Relaxed structures: MnRhIn2

In MnRhIn2 at 3 GPa, every Rh atom was replaced by Co or Ir. Each began in the structure of MnRhIn2, and the atoms and the lattice relaxed at 3 GPa within its symmetry.

MnCoIn2 (Fm-3m), at 3 GPa, spin-polarized, relaxed in PBE (Quantum ESPRESSO):
{"group": "Fm-3m", "cell": {"a": 6.365}, "sites": [["Co", "4a", 0, 0, 0], ["In", "8c", 0.25, 0.25, 0.25], ["Mn", "4b", 0, 0, 0.5]]}

MnIrIn2 (Fm-3m), at 3 GPa, spin-polarized, relaxed in PBE (Quantum ESPRESSO):
{"group": "Fm-3m", "cell": {"a": 6.504}, "sites": [["In", "8c", 0.25, 0.25, 0.25], ["Ir", "4a", 0, 0, 0], ["Mn", "4b", 0, 0, 0.5]]}
